V2W6CN7 (P3m1)

The starting structure is that of WN (P-6m2), with 1/8 of the N replaced by C and 1/4 of the W replaced by V in one ordered arrangement.

How was it computed?
Our DFT code relaxed the cell in r2SCAN, with our DFT code's soft PAW datasets, plane waves to 500 eV, Gaussian smearing of 0.1 eV. A copy was also relaxed with PBEsol (our DFT code), the machine-learned potential MACE-MPA-0 and the hybrid HSE06 (our DFT code).

Computing times, on virtual CPUs of a shared AMD EPYC server
Method | k-points | One run
r2SCAN (our DFT code) | 14×14×2 | 1.9 min on 1 CPU
r2SCAN (VASP) | 14×14×2 | not given
PBEsol (our DFT code) | 14×14×2 | 62 s on 1 CPU
SCAN+rVV10 (VASP) | 14×14×2 | not given
r2SCAN (our DFT code, second run) | 14×14×2 | 73 s on 1 CPU
HSE06 (our DFT code) | 13×13×2 | 63 s on 8 CPUs
MACE-MPA-0 | n/a | under 1 s on 1 CPU
PBEsol+DMFT (w2dynamics) | 14×14×2 | not given
One run is the wall time to compute the 16-atom cell from scratch, at fixed geometry with those k-points, plus any analysis of its bands, orbitals and charges, which differs between methods. DMFT's k-points and times are for primitive cells, which can have fewer atoms, and one run covers its bands and all the iterations of its loop.

The formation energy's elemental references include diamond-cubic C. HSE06 tends to make a metal's bands too wide and its moments too large, so a GGA is often nearer to measurement. The density of states is a broadened average over interpolated bands, and can be 20% or more from the value at the Fermi level itself. The k-mesh alone can make changes of about 3% in the density of states, so its trend here is hardly resolved.

Where are the atoms?
The crystal is trigonal (P3m1). Its primitive cell in POSCAR format:
V2W6CN7
1.0
2.8442 0 0
-1.4221 2.4631 0
0 0 22.4393
C N V W
1 7 2 6
Direct
0 0 0.1192
0 0 0.9934
0 0 0.246
0 0 0.3753
0 0 0.5075
0 0 0.6328
0 0 0.7515
0 0 0.8747
0.3333 0.6667 0.6914
0.3333 0.6667 0.9344
0.3333 0.6667 0.0562
0.3333 0.6667 0.1824
0.3333 0.6667 0.3114
0.3333 0.6667 0.4408
0.3333 0.6667 0.5701
0.3333 0.6667 0.813

What is known of its stability?
At 0 K, PBEsol finds no imaginary vibration at the zone centre.

What does the calculation predict?
Formation energy (eV/atom): r2SCAN gives −0.521, PBEsol gives −0.599, MACE-MPA-0 gives −0.395, HSE06 gives −0.417
Bulk modulus (GPa): PBEsol gives 391, MACE-MPA-0 gives 385
Density of states within 0.4 eV of E_F (states/eV per atom): r2SCAN gives 0.44, PBEsol gives 0.43, HSE06 gives 0.35
Shear modulus (GPa): PBEsol gives 223, MACE-MPA-0 gives 165